Relaxed structures: Ba2ZnReO6

One point defect at a time was put into Ba2ZnReO6: O vacancy; Ba vacancy; Re vacancy. The perfect cell has 40 atoms. Its lattice was held, and the atoms relaxed.

A neutral O vacancy in Ba2ZnReO6 (Fm-3m), 40-atom cell, spin-polarized, relaxed in r2SCAN:
{"group": "P4mm", "cell": {"a": 8.102, "c": 8.102}, "sites": [["Ba", "4d", 0.2453, 0.2453, 0.7493], ["Ba", "4d", 0.25, 0.25, 0.2507], ["O", "1a", 0, 0, 0.2563], ["O", "1a", 0, 0, 0.7413], ["O", "1b", 0.5, 0.5, 0.2558], ["O", "2c", 0, 0.5, 0.2333], ["O", "2c", 0, 0.5, 0.7637], ["O", "4e", 0, 0.2379, 0.4982], ["O", "4e", 0, 0.2625, 0.0002], ["O", "4f", 0.2395, 0.5, 0.9924], ["O", "4f", 0.2605, 0.5, 0.5088], ["Re", "1a", 0, 0, 0.4971], ["Re", "1b", 0.5, 0.5, 0.5032], ["Re", "2c", 0, 0.5, 0.9981], ["Zn", "1a", 0, 0, 0.0013], ["Zn", "1b", 0.5, 0.5, 0.0151], ["Zn", "2c", 0, 0.5, 0.5014]]}

A neutral O vacancy in Ba2ZnReO6 (Fm-3m), 40-atom cell, spin-polarized, relaxed in PBEsol:
{"group": "P4mm", "cell": {"a": 8.052, "c": 8.052}, "sites": [["Ba", "4d", 0.2455, 0.2455, 0.7498], ["Ba", "4d", 0.2491, 0.2491, 0.2493], ["O", "1a", 0, 0, 0.2578], ["O", "1a", 0, 0, 0.7396], ["O", "1b", 0.5, 0.5, 0.256], ["O", "2c", 0, 0.5, 0.2376], ["O", "2c", 0, 0.5, 0.7609], ["O", "4e", 0, 0.2386, 0.4983], ["O", "4e", 0, 0.261, 0.0007], ["O", "4f", 0.2408, 0.5, 0.9931], ["O", "4f", 0.2617, 0.5, 0.5105], ["Re", "1a", 0, 0, 0.4974], ["Re", "1b", 0.5, 0.5, 0.4981], ["Re", "2c", 0, 0.5, 0.9986], ["Zn", "1a", 0, 0, 0.0004], ["Zn", "1b", 0.5, 0.5, 0.0094], ["Zn", "2c", 0, 0.5, 0.5007]]}

A neutral O vacancy in Ba2ZnReO6 (Fm-3m), 40-atom cell, spin-polarized, relaxed in r2SCAN+rVV10:
{"group": "P4mm", "cell": {"a": 8.069, "c": 8.069}, "sites": [["Ba", "4d", 0.2455, 0.2455, 0.7495], ["Ba", "4d", 0.2502, 0.2502, 0.2505], ["O", "1a", 0, 0, 0.2558], ["O", "1a", 0, 0, 0.742], ["O", "1b", 0.5, 0.5, 0.256], ["O", "2c", 0, 0.5, 0.2335], ["O", "2c", 0, 0.5, 0.7637], ["O", "4e", 0, 0.2386, 0.4982], ["O", "4e", 0, 0.2619, 0.0005], ["O", "4f", 0.2406, 0.5, 0.9923], ["O", "4f", 0.2598, 0.5, 0.5087], ["Re", "1a", 0, 0, 0.4971], ["Re", "1b", 0.5, 0.5, 0.5038], ["Re", "2c", 0, 0.5, 0.9982], ["Zn", "1a", 0, 0, 0.0011], ["Zn", "1b", 0.5, 0.5, 0.0138], ["Zn", "2c", 0, 0.5, 0.5011]]}

A neutral Ba vacancy in Ba2ZnReO6 (Fm-3m), 40-atom cell, spin-polarized, relaxed in r2SCAN:
{"group": "P-43m", "cell": {"a": 8.102}, "sites": [["Ba", "1a", 0, 0, 0], ["Ba", "3c", 0, 0.5, 0.5], ["Ba", "3d", 0, 0, 0.5], ["O", "12i", 0.0143, 0.2503, 0.2503], ["O", "12i", 0.2455, 0.2455, 0.4847], ["Re", "4e", 0.253, 0.253, 0.253], ["Zn", "4e", 0.2556, 0.2556, 0.7444]]}

A neutral Ba vacancy in Ba2ZnReO6 (Fm-3m), 40-atom cell, spin-polarized, relaxed in PBEsol (doubtful):
{"group": "P-43m", "cell": {"a": 8.052}, "sites": [["Ba", "1a", 0, 0, 0], ["Ba", "3c", 0, 0.5, 0.5], ["Ba", "3d", 0, 0, 0.5], ["O", "12i", 0.013, 0.2497, 0.2497], ["O", "12i", 0.2452, 0.2452, 0.4857], ["Re", "4e", 0.2525, 0.2525, 0.2525], ["Zn", "4e", 0.2554, 0.2554, 0.7446]]}

A neutral Ba vacancy in Ba2ZnReO6 (Fm-3m), 40-atom cell, spin-polarized, relaxed in r2SCAN+rVV10:
{"group": "P-43m", "cell": {"a": 8.069}, "sites": [["Ba", "1a", 0, 0, 0], ["Ba", "3c", 0, 0.5, 0.5], ["Ba", "3d", 0, 0, 0.5], ["O", "12i", 0.0137, 0.2503, 0.2503], ["O", "12i", 0.2457, 0.2457, 0.4855], ["Re", "4e", 0.2532, 0.2532, 0.2532], ["Zn", "4e", 0.2551, 0.2551, 0.7449]]}

A neutral Re vacancy in Ba2ZnReO6 (Fm-3m), 40-atom cell, spin-polarized, relaxed in r2SCAN:
{"group": "Pm-3m", "cell": {"a": 8.102}, "sites": [["Ba", "8g", 0.2668, 0.2668, 0.2668], ["O", "6e", 0, 0, 0.2679], ["O", "6f", 0.2272, 0.5, 0.5], ["O", "12h", 0, 0.2314, 0.5], ["Re", "3d", 0, 0, 0.5], ["Zn", "1a", 0, 0, 0], ["Zn", "3c", 0, 0.5, 0.5]]}

A neutral Re vacancy in Ba2ZnReO6 (Fm-3m), 40-atom cell, spin-polarized, relaxed in PBEsol (doubtful):
{"group": "Pm-3m", "cell": {"a": 8.052}, "sites": [["Ba", "8g", 0.2674, 0.2674, 0.2674], ["O", "6e", 0, 0, 0.2668], ["O", "6f", 0.2295, 0.5, 0.5], ["O", "12h", 0, 0.2329, 0.5], ["Re", "3d", 0, 0, 0.5], ["Zn", "1a", 0, 0, 0], ["Zn", "3c", 0, 0.5, 0.5]]}

A neutral Re vacancy in Ba2ZnReO6 (Fm-3m), 40-atom cell, spin-polarized, relaxed in r2SCAN+rVV10:
{"group": "Pm-3m", "cell": {"a": 8.069}, "sites": [["Ba", "8g", 0.2665, 0.2665, 0.2665], ["O", "6e", 0, 0, 0.2672], ["O", "6f", 0.2285, 0.5, 0.5], ["O", "12h", 0, 0.2322, 0.5], ["Re", "3d", 0, 0, 0.5], ["Zn", "1a", 0, 0, 0], ["Zn", "3c", 0, 0.5, 0.5]]}
